BaSrCo4O8 (P-31m)

BaSrCo4O8 was modelled from BaSrFe4O8 (P-31m) by replacing Fe by Co.

Structure relaxed by r2SCAN in the program VASP. Also run on that structure: the hybrid HSE06 (VASP). Relaxed separately: PBEsol (VASP).

Computing times, on virtual CPUs of a shared Intel Xeon server
Method | k-points | One run
r2SCAN (VASP) | 7×7×4 | not given
r2SCAN (GPAW) | 7×7×4 | 16 min on 8 CPUs
PBEsol (VASP) | 7×7×4 | not given
HSE06 (VASP) | 4×4×2 | not given
PBEsol+DMFT (w2dynamics) | 8×8×4 | not given
One run is the wall time to compute the 14-atom cell from scratch, at fixed geometry with those k-points, plus any analysis of its bands, orbitals and charges, which differs between methods. DMFT's k-points and times are for primitive cells, which can have fewer atoms, and one run covers its bands and all the iterations of its loop.

Bulk BaSrCo4O8 was computed with parallel spins. At its relaxed geometry under PBEsol, one antiparallel start ends about 195 meV per magnetic atom lower, so the moment, gap and stability given are not the ground state's. That test may not hold for r2SCAN, which finds much larger moments. A review of the runs doubts the spin moment per atom and band gap from HSE06 (VASP), as the run may have ended in a false, metastable or unconverged electronic or spin state.

The crystal is trigonal (P-31m). Its primitive cell in extended XYZ format, in Å:
14
Lattice="5.391 0 0 -2.6955 4.6688 0 0 0 8.1271" pbc="T T T"
O 0 3.113 0
O 2.696 1.556 0
O 1.828 0 2.345
O 3.563 0 5.782
O -0.914 1.583 2.345
O -1.782 3.086 5.782
O 1.782 3.086 2.345
O 0.914 1.583 5.782
Co 0 3.113 1.818
Co 2.696 1.556 6.309
Co 0 3.113 6.309
Co 2.696 1.556 1.818
Sr 0 0 4.064
Ba 0 0 0

At 0 K, the machine-learned potential PET-OMat-S finds it unstable, with imaginary vibration at the zone centre (down to 44i cm⁻¹).

Band gap (eV): r2SCAN gives 0.09, HSE06 gives 0.00, PBEsol gives 0.00
Formation energy (eV/atom): r2SCAN gives −1.757
Spin moment per atom (μB): r2SCAN gives 1.14, HSE06 gives 0.57, PBEsol gives 0.44
Volume per atom (Å³): r2SCAN gives 14.61

The r2SCAN gap is so narrow that the bands may be crossed or inverted. Dynamical mean-field theory (PBEsol+DMFT in w2dynamics; U = 8.1 eV and J = 0.88 eV on Co d; a static U of 8 eV on O p) describes the paramagnet at 600 K. Such results depend on U and J, and a gap is typically 0.6 eV off. The paramagnet is an insulator, whose states are 78% Co d just below the gap and 95% just above. It has a gap of about 2.5 eV and unscreened d moments of up to 3.6 μB.